Trigonal Ti2WRu3 from first principles

Ti2WRu3 was derived from Ti2NbCo3 (P3m1; itself made from Ti by substitution) by replacing Nb by W, then replacing Co by Ru.

The geometry is from r2SCAN (VASP, 500 eV cutoff) under symmetry constraints. Single-point runs followed with optPBE-vdW (VASP). Values from PBEsol (VASP) and the machine-learned potential PET-OMat-S follow a separate relaxation.

Computing times, on virtual CPUs of a shared AMD EPYC server
Method | k-points | One run
r2SCAN (VASP) | 15×15×3 | 3 min on 8 CPUs
PBEsol (VASP) | 15×15×3 | 2.2 min on 2 CPUs
optPBE-vdW (VASP) | 15×15×3 | 3.9 min on 1 CPU
RPA@PBEsol (VASP) | n/a | 1.9 h on 16 CPUs
PET-OMat-S | n/a | under 1 s on 1 CPU
One run is the wall time to compute the 6-atom cell from scratch, at fixed geometry with those k-points, plus any analysis of its bands, orbitals and charges, which differs between methods. The RPA's time for a cell covers about twenty starts of its program, on the primitive cell and several k-meshes, which count as one run.

A machine-learned potential finds that this structure, once disturbed, distorts and gains at least 120 meV per atom. optPBE-vdW is a nonlocal van der Waals functional whose exchange was fitted to molecular dimers. The density of states is a broadened average over interpolated bands, and can be 20% or more from the value at the Fermi level itself.

The crystal is trigonal (P3m1). Its primitive cell in POSCAR format:
Ti2WRu3
1.0
2.8364 0 0
-1.4182 2.4564 0
0 0 12.839
Ti Ru W
2 3 1
Direct
0.3333 0.6667 0.0876
0.6667 0.3333 0.5728
0.6667 0.3333 0.2474
0.3333 0.6667 0.4125
0.6667 0.3333 0.9227
0.3333 0.6667 0.7569

At 0 K, PET-OMat-S finds it unstable, with imaginary vibration at the zone centre (down to 88i cm⁻¹). The RPA's numerical error is about 5 meV per atom in a crystal with a clear gap and 15 in one without (40 in a magnetic metal), or at times three times that, so it doesn't resolve smaller differences. In RPA@PBEsol (VASP), at the r2SCAN geometry and so with some strain energy, this crystal's formation energy from the elements is 0.020 eV/atom.

Property | Method and value
Formation energy (eV/atom) | r2SCAN gives −0.007, PBEsol gives 0.000, PET-OMat-S gives −0.004
Volume per atom (Å³) | r2SCAN gives 14.91, PBEsol gives 14.56, PET-OMat-S gives 15.14
Density of states at E_F (states/eV per atom) | r2SCAN gives 0.96, PBEsol gives 1.11, optPBE-vdW gives 1.10

It has no band gap in r2SCAN, and the states at the Fermi level are mainly Ru d and Ti d.